Triclinic AgAu3Hg4S4 from first principles

This crystal was modelled from AuHgS (C2/m) by replacing 25% of the Au by Ag in an ordered pattern.

VASP relaxed the cell in r2SCAN, with PBE PAW potentials (S, Ag, Au, Hg), a 450 eV cutoff, Gaussian smearing of 0.02 eV. That geometry also served for G0W0@r2SCAN (VASP). A copy was also relaxed with PBEsol (VASP).

Computing times, on virtual CPUs of a shared Intel Xeon server
Method | k-points | One run
r2SCAN (VASP) | 4×4×4 | 3.2 min on 4 CPUs
PBEsol (VASP) | 4×4×4 | 3 min on 2 CPUs
HSE06 (VASP) | 3×3×3 | 11 min on 16 CPUs
G0W0@r2SCAN (VASP) | 2×2×2 | 18 min on 16 CPUs
One run is the wall time to compute the 12-atom cell from scratch, at fixed geometry with those k-points, plus any analysis of its bands, orbitals and charges, which differs between methods.

The G0W0@r2SCAN gap is rough, as its basis and k-mesh aren't fully converged. Spin-orbit coupling is left out of the properties listed below, though the crystal holds Hg. The formation energy's elemental references include the S8 molecule.

Triclinic, P-1 (No. 2), with a = 6.392 Å, b = 6.859 Å, c = 7.536 Å, α = 115.7°, β = 90.6°, γ = 91.6°
S 2i (0.022, 0.646, 0.766), 2i (0.521, 0.143, 0.773)
Ag 1c (0, 1/2, 0)
Au 1d (1/2, 0, 0), 1a (0, 0, 0), 1e (1/2, 1/2, 0)
Hg 2i (0.326, 0.443, 0.394), 2i (0.171, 0.055, 0.611)

Property | Method and value
Band gap (eV) | r2SCAN gives 0.94, G0W0@r2SCAN gives 1.28, PBEsol gives 0.43
Formation energy (eV/atom) | r2SCAN gives −0.171, PBEsol gives −0.091
Volume per atom (Å³) | r2SCAN gives 24.79, PBEsol gives 23.61
Bulk modulus (GPa) | r2SCAN gives 31, PBEsol gives 33
Harmonic-mean electron mass (m_e) | r2SCAN gives 0.266, PBEsol gives 0.215
Harmonic-mean hole mass (m_e) | r2SCAN gives 0.39, PBEsol gives 0.23

In r2SCAN the gap is direct in this ordered cell; the conduction edge is mainly Hg s and S p.

At 0 K, PBEsol finds no imaginary vibration at the zone centre.